Monoclinic C3H5ClN2Se from first principles

C3H5ClN2Se was built from C3H5ClN2O (P21/c) by replacing O by Se.

Method
The geometry is from HSE06+D3 (VASP, 520 eV cutoff) under symmetry constraints. Values from r2SCAN+D3(BJ) (our DFT code) follow a separate relaxation.

Computing times, on virtual CPUs of a shared AMD EPYC server
Method | k-points | One run
HSE06+D3 (VASP) | 5×2×2 | not given
r2SCAN+D3(BJ) (our DFT code) | 6×2×2 | 78 s on 2 CPUs
r2SCAN+rVV10 (our DFT code) | 6×2×2 | 55 s on 2 CPUs
OFR2 (VASP) | 6×2×2 | not given
PBE0 (VASP) | 3×1×1 | not given
One run is the wall time to compute the 48-atom cell from scratch, at fixed geometry with those k-points, plus any analysis of its bands, orbitals and charges, which differs between methods. Semilocal runs correct the energies, forces and stresses of HSE06+D3 (VASP) for a coarse k-mesh, and a single run's time leaves them out.

An atom moved by 1.2 Å as the cell relaxed, so its bonds may not be those that it was built with. The cell's proportions changed by 40% as it relaxed. The formation energy's elemental references include diamond-cubic C. HSE06+D3 (VASP): In tests on layered crystals, this functional mostly had a layer's own lattice within 1%, but put the layers 2 to 3% too far apart. The HSE06+D3 k-mesh is coarse, which can put its gap about 0.05 eV off.

Structure
data_C3H5ClN2Se
_symmetry_space_group_name_H-M 'P21/c'
_symmetry_Int_Tables_number 14
_cell_length_a 4.232
_cell_length_b 11.504
_cell_length_c 13.025
_cell_angle_alpha 90
_cell_angle_beta 92.05
_cell_angle_gamma 90
loop_
_atom_site_label
_atom_site_fract_x
_atom_site_fract_y
_atom_site_fract_z
H1 0.6437 0.4419 0.0694
H2 0.4373 0.3244 0.2391
H3 0.064 0.1235 0.1622
H4 0.2271 0.2238 0.4409
H5 0.3542 0.9402 0.1078
C1 0.6642 0.4634 0.1497
C2 0.5657 0.4046 0.2331
C3 0.1773 0.0606 0.213
N1 0.1778 0.0609 0.3151
N2 0.6675 0.467 0.3175
Se1 0.0662 0.6694 0.1014
Cl1 0.6608 0.18 0.0191

Stability
At 0 K, rVV10 in our DFT code finds no imaginary vibration at the zone centre.

Properties
Property | HSE06+D3 | r2SCAN+D3(BJ)
Band gap (eV) | 5.16 | 4.09
Formation energy (eV/atom) | n/a | −0.143
Volume per atom (Å³) | 13.20 | 12.67
Harmonic-mean electron mass (m_e) | 2.276 | n/a

In HSE06+D3 the gap is nearly direct. The machine-learned potential MACE-MPA-0+D3(BJ) has no result, as it relaxes the crystal to another structure.